Relaxed structures: Y2C

Films of Y2C with (11-20) faces were cut to different thicknesses. Each has the bulk's composition, and bare surfaces. The in-plane lattice was held at the bulk's, and all atoms relaxed.

Y2C (R-3m), relaxed in PBE (GPAW):
{"group": "R-3m", "cell": {"a": 3.6, "c": 18.371}, "sites": [["C", "3a", 0, 0, 0], ["Y", "6c", 0, 0, 0.2601]]}

The (11-20) surface of Y2C (R-3m), 3.6 Å film, relaxed in PBE (GPAW):
6
Lattice="6.4668 0 0 -2.0046 5.9053 0 0 0 14.8002" pbc="T T F"
Y 0.755 1.799 6.437
Y 3.708 4.106 6.437
C -1.002 2.953 7.286
C 0 0 7.514
Y 4.71 1.153 8.363
Y -0.248 4.752 8.363

The (11-20) surface of Y2C (R-3m), 5.4 Å film, relaxed in PBE (GPAW):
9
Lattice="6.4668 0 0 -2.0046 5.9053 0 0 0 16.6005" pbc="T T F"
Y 0.76 1.529 6.513
Y 3.702 4.376 6.513
C -1.002 2.953 6.732
C 0 0 8.3
Y 4.44 1.549 8.3
Y 0.022 4.356 8.3
C -1.002 2.953 9.868
Y 0.76 1.529 10.087
Y 3.702 4.376 10.087

The (11-20) surface of Y2C (R-3m), 7.2 Å film, relaxed in PBE (GPAW):
12
Lattice="6.4668 0 0 -2.0046 5.9053 0 0 0 18.4007" pbc="T T F"
Y 0.759 1.565 6.513
Y 3.703 4.34 6.513
C -1.002 2.953 6.956
C 0 0 8.053
Y 4.482 1.466 8.386
Y -0.02 4.439 8.386
Y 0.982 1.486 10.014
Y 3.48 4.419 10.014
C -1.002 2.953 10.348
C 0 0 11.445
Y 4.706 1.388 11.887
Y -0.243 4.518 11.887

The (11-20) surface of Y2C (R-3m), 9.0 Å film, relaxed in PBE (GPAW):
15
Lattice="6.4668 0 0 -2.0046 5.9053 0 0 0 20.201" pbc="T T F"
Y 0.765 1.526 6.528
Y 3.697 4.379 6.528
C -1.002 2.953 6.798
C 0 0 8.158
Y 4.472 1.54 8.341
Y -0.01 4.366 8.341
Y 0.932 1.41 10.1
C -1.002 2.953 10.1
Y 3.53 4.495 10.1
Y 4.472 1.54 11.86
Y -0.01 4.366 11.86
C 0 0 12.043
C -1.002 2.953 13.403
Y 0.765 1.526 13.673
Y 3.697 4.379 13.673
